Relaxed structures: TiTaNiAl5

In TiTaNiAl5, every Ta atom was replaced by Nb, Mo or W. Each began in the structure of TiTaNiAl5, and the atoms and the lattice relaxed within its symmetry.

TiTaNiAl5 (P2), relaxed in PBEsol (VASP):
{"group": "P2", "cell": {"a": 4.934, "b": 5.368, "c": 4.96, "beta": 114.45}, "sites": [["Al", "1a", 0, 0.5059, 0], ["Al", "1b", 0, 0.2506, 0.5], ["Al", "1b", 0, 0.7501, 0.5], ["Al", "1c", 0.5, 0.2513, 0], ["Al", "1d", 0.5, 0.9941, 0.5], ["Ni", "1c", 0.5, 0.7509, 0], ["Ta", "1d", 0.5, 0.5005, 0.5], ["Ti", "1a", 0, 0.9966, 0]]}

TiNbNiAl5 (P2), relaxed in PBEsol (VASP):
{"group": "P2", "cell": {"a": 4.932, "b": 5.366, "c": 4.978, "beta": 114.62}, "sites": [["Al", "1a", 0, 0.5059, 0], ["Al", "1b", 0, 0.2492, 0.5], ["Al", "1b", 0, 0.7493, 0.5], ["Al", "1c", 0.5, 0.2528, 0], ["Al", "1d", 0.5, 0.9922, 0.5], ["Nb", "1d", 0.5, 0.4982, 0.5], ["Ni", "1c", 0.5, 0.7561, 0], ["Ti", "1a", 0, 0.9963, 0]]}

TiMoNiAl5 (P2), relaxed in PBEsol (VASP):
{"group": "P2", "cell": {"a": 4.854, "b": 5.286, "c": 4.991, "beta": 115.42}, "sites": [["Al", "1a", 0, 0.5115, 0], ["Al", "1b", 0, 0.2448, 0.5], ["Al", "1b", 0, 0.7427, 0.5], ["Al", "1c", 0.5, 0.2664, 0], ["Al", "1d", 0.5, 0.9812, 0.5], ["Mo", "1d", 0.5, 0.4857, 0.5], ["Ni", "1c", 0.5, 0.7649, 0], ["Ti", "1a", 0, 0.0027, 0]]}

TiWNiAl5 (P2), relaxed in PBEsol (VASP):
{"group": "P2", "cell": {"a": 4.861, "b": 5.292, "c": 4.975, "beta": 115.28}, "sites": [["Al", "1a", 0, 0.5117, 0], ["Al", "1b", 0, 0.2465, 0.5], ["Al", "1b", 0, 0.7444, 0.5], ["Al", "1c", 0.5, 0.2634, 0], ["Al", "1d", 0.5, 0.9833, 0.5], ["Ni", "1c", 0.5, 0.7596, 0], ["Ti", "1a", 0, 0.0033, 0], ["W", "1d", 0.5, 0.4878, 0.5]]}
